Relaxed structures: Mg3Sb2

In Mg3Sb2, every Mg atom was replaced by Be or Ca. Each began in the structure of Mg3Sb2, and the atoms and the lattice relaxed within its symmetry.

Mg3Sb2 (P-3m1), relaxed in TM (VASP):
{"group": "P-3m1", "cell": {"a": 4.532, "c": 7.159}, "sites": [["Mg", "1a", 0, 0, 0], ["Mg", "2d", "1/3", "2/3", 0.3689], ["Sb", "2d", "1/3", "2/3", 0.7767]]}

Be3Sb2 (P-3m1), relaxed in PBEsol (Quantum ESPRESSO):
{"group": "P-3m1", "cell": {"a": 3.82, "c": 6.594}, "sites": [["Be", "1a", 0, 0, 0], ["Be", "2d", "1/3", "2/3", 0.4138], ["Sb", "2d", "1/3", "2/3", 0.7769]]}

Be3Sb2 (P-3m1), relaxed in rSCAN (VASP):
{"group": "P-3m1", "cell": {"a": 3.87, "c": 6.645}, "sites": [["Be", "1a", 0, 0, 0], ["Be", "2d", "1/3", "2/3", 0.4114], ["Sb", "2d", "1/3", "2/3", 0.7737]]}

Ca3Sb2 (P-3m1), relaxed in LDA (GPAW):
{"group": "P-3m1", "cell": {"a": 5.169, "c": 6.619}, "sites": [["Ca", "1a", 0, 0, 0], ["Ca", "2d", "1/3", "2/3", 0.3138], ["Sb", "2d", "1/3", "2/3", 0.7874]]}

Ca3Sb2 (P-3m1), relaxed in rSCAN (VASP) (doubtful: it relaxed to a cell whose proportions differ from the given one's by over 8%):
{"group": "P-3m1", "cell": {"a": 5.132, "c": 7.481}, "sites": [["Ca", "1a", 0, 0, 0], ["Ca", "2d", "1/3", "2/3", 0.339], ["Sb", "2d", "1/3", "2/3", 0.7758]]}

Ca3Sb2 (P-3m1), relaxed in TM (VASP):
{"group": "P-3m1", "cell": {"a": 5.266, "c": 6.701}, "sites": [["Ca", "1a", 0, 0, 0], ["Ca", "2d", "1/3", "2/3", 0.3138], ["Sb", "2d", "1/3", "2/3", 0.7891]]}
